Crystal record: Ti6Co5Cu (Immm)

The starting structure is a calculated one from the Alexandria database (agm006066658).

How was it computed?
GPAW relaxed the cell in PBEsol, with GPAW's PBE PAW data sets, plane waves to 650 eV, Gaussian smearing of 0.1 eV. That geometry also served for r2SCAN (VASP). A copy was also relaxed with the machine-learned potential MACE-MPA-0.

Computing times, on virtual CPUs of a shared Intel Xeon server
Method | k-points | One run
PBEsol (GPAW) | 8×8×8 | 27 min on 8 CPUs
r2SCAN (VASP) | 8×8×8 | not given
MACE-MPA-0 | n/a | under 1 s on 1 CPU
PBEsol+DMFT (w2dynamics) | 8×8×8 | not given
One run is the wall time to compute the 12-atom cell from scratch, at fixed geometry with those k-points, plus any analysis of its bands, orbitals and charges, which differs between methods. DMFT's k-points and times are for primitive cells, which can have fewer atoms, and one run covers its bands and all the iterations of its loop.

Bulk Ti6Co5Cu was computed with parallel spins. At its relaxed geometry under PBEsol, one antiparallel start ends within 15 meV per magnetic atom, so the true order is left open.

Where are the atoms?
The crystal is orthorhombic (Immm). Its primitive cell in extended XYZ format, in Å:
12
Lattice="-4.1808 0 0 0 5.9053 0 2.0904 -2.9526 -6.2774" pbc="T T T"
Ti 0 1.454 0
Ti 0 4.451 0
Ti -2.09 4.437 -2.11
Ti 0 -1.484 -4.168
Ti -2.09 1.468 -2.11
Ti 0 1.484 -4.168
Co -2.09 0 0
Co -2.09 2.953 -4.178
Co 0 0 -2.099
Co 0 2.953 -2.11
Co -2.09 0 -4.168
Cu -2.09 2.953 0

What does the calculation predict?
Method | Formation energy (eV/atom) | Spin moment per atom (μB) | Volume per atom (Å³) | Bulk modulus (GPa)
PBEsol | −0.349 | 0.24 | 12.92 | n/a
MACE-MPA-0 | −0.328 | n/a | 13.42 | 156
r2SCAN | n/a | 0.30 | n/a | n/a

It has no band gap in PBEsol, and the states at the Fermi level are mainly Co d and Ti d. Dynamical mean-field theory (PBEsol+DMFT in w2dynamics; U = 7.3 eV and J = 0.88 eV on Co d; U = 3.7 eV and J = 0.57 eV on Ti d) describes the paramagnet at 600 K. Such results depend on U and J. The paramagnet is a Fermi liquid. It has a mass enhancement of 1.5 and no large unscreened d moment.

What is known of its stability?
At 0 K, MACE-MPA-0 finds a vibration that is very soft or unstable.